Tetragonal Cs3RbTe2Cl8Br4 from first principles

Cs3RbTe2Cl8Br4 was modelled from Cs2TeCl4Br2 (I4/mmm) by replacing 25% of the Cs by Rb in an ordered pattern.

Method
We optimised the atoms and lattice with plane-wave HSE06 in our DFT code, keeping the symmetry. For comparison we relaxed it with r2SCAN (our DFT code), r2SCAN+SOC (our DFT code) and the machine-learned potential PET-MAD-S 1.6.

Computing times, on virtual CPUs of a shared AMD EPYC server
Method | k-points | One run
HSE06 (our DFT code) | 3×3×2 | 1.9 min on 2 CPUs
r2SCAN (our DFT code) | 3×3×2 | 66 s on 1 CPU
r2SCAN+SOC (our DFT code) | 3×3×2 | 59 s on 2 CPUs
TM (VASP) | 3×3×2 | not given
DSH (VASP) | 2×2×1 | not given
PET-MAD-S 1.6 | n/a | under 1 s on 1 CPU
One run is the wall time to compute the 18-atom cell from scratch, at fixed geometry with those k-points, plus any analysis of its bands, orbitals and charges, which differs between methods. One run of DSH (VASP) leaves out the run for its permittivity.

The formation energy's elemental references include the Br2 molecule.

Structure
Tetragonal, P-4m2 (No. 115), with a = 7.722 Å, c = 10.756 Å
Cl 8l (0.232, 0.266, 0.2539)
Br 2g (1/2, 0, 0.4966), 2g (0, 1/2, 0.0005)
Te 2g (0, 1/2, 0.2531)
Rb 1d (0, 0, 1/2)
Cs 1b (1/2, 1/2, 0), 1c (1/2, 1/2, 1/2), 1a (0, 0, 0)

Te has 2 Br at 2.69 to 2.72 and 4 Cl at 2.54 Å.

Properties
Property | Method and value
Band gap (eV) | HSE06 gives 3.05, r2SCAN gives 2.44
Formation energy (eV/atom) | HSE06 gives −1.309, r2SCAN gives −1.465, r2SCAN+SOC gives −1.458, PET-MAD-S 1.6 gives −1.481
Volume per atom (Å³) | HSE06 gives 35.63, r2SCAN gives 33.98, r2SCAN+SOC gives 33.99, PET-MAD-S 1.6 gives 33.72
Bulk modulus (GPa) | PET-MAD-S 1.6 gives 12
Harmonic-mean electron mass (m_e) | r2SCAN gives 0.574
Harmonic-mean hole mass (m_e) | r2SCAN gives 1.45

In HSE06 the gap is indirect. The hybrid DSH in the program VASP disagrees on the band gap, giving 4.44 eV.

Stability
At 0 K, PBEsol in our DFT code finds a vibration that is very soft or unstable.